CrPd2 (Cmcm)

This crystal was built from CrPt2 (Cmcm) by replacing Pt by Pd.

The geometry is from r2SCAN (VASP, 450 eV cutoff) under symmetry constraints. Single-point runs followed with SOGGA (VASP). Values from PBEsol (VASP) follow a separate relaxation.

Computing times, on virtual CPUs of a shared Intel Xeon server
Method | k-points | One run
r2SCAN (VASP) | 10×10×9 | not given
r2SCAN (GPAW) | 10×10×9 | 26 min on 8 CPUs
PBEsol (VASP) | 10×10×9 | not given
SOGGA (VASP) | 10×10×9 | not given
PBEsol+DMFT (w2dynamics) | 10×8×10 | not given
One run is the wall time to compute the 6-atom cell from scratch, at fixed geometry with those k-points, plus any analysis of its bands, orbitals and charges, which differs between methods. DMFT's k-points and times are for primitive cells, which can have fewer atoms, and one run covers its bands and all the iterations of its loop.

r2SCAN tends to overstate a metal's moments. SOGGA is a GGA for solids, which keeps the gradient expansion to second order. The density of states is a broadened average over interpolated bands, and can be 20% or more from the value at the Fermi level itself. Bulk CrPd2 was computed with parallel spins. At its relaxed geometry under PBEsol, one antiparallel start ends about 140 meV per magnetic atom lower, so the moment, gap and stability given are not the ground state's. That test may not hold for r2SCAN, which finds much larger moments.

The crystal is orthorhombic (Cmcm). Its primitive cell in JSON:
{"lattice_angstrom": [[1.8644, -5.9437, 0.0], [1.8644, 5.9437, 0.0], [0.0, 0.0, 4.0543]], "species": ["Cr", "Cr", "Pd", "Pd", "Pd", "Pd"], "fractional": [[0.9106, 0.0894, 0.75], [0.0894, 0.9106, 0.25], [0.5801, 0.4199, 0.75], [0.4199, 0.5801, 0.25], [0.2542, 0.7458, 0.75], [0.7458, 0.2542, 0.25]]}

Method | Formation energy (eV/atom) | Spin moment per atom (μB) | Volume per atom (Å³) | Density of states at E_F (states/eV per atom)
r2SCAN | −0.089 | 1.27 | 14.98 | 1.11
PBEsol | 0.052 | 0.97 | 14.05 | 1.32
SOGGA | n/a | 1.09 | n/a | 1.43

It has no band gap in r2SCAN, and the states at the Fermi level are mainly Cr d and Pd d. The machine-learned potential SevenNet-0 has no result, as it relaxes the crystal to another structure. Dynamical mean-field theory (PBEsol+DMFT in w2dynamics; U = 4.5 eV and J = 0.7 eV on Cr d; U = 5.1 eV and J = 0.7 eV on Pd d) describes the paramagnet at 600 K. Such results depend on U and J. The paramagnet is a metal whose carriers scatter strongly off the large moments of Cr, so no mass enhancement is given. It has unscreened d moments of up to 4.2 μB.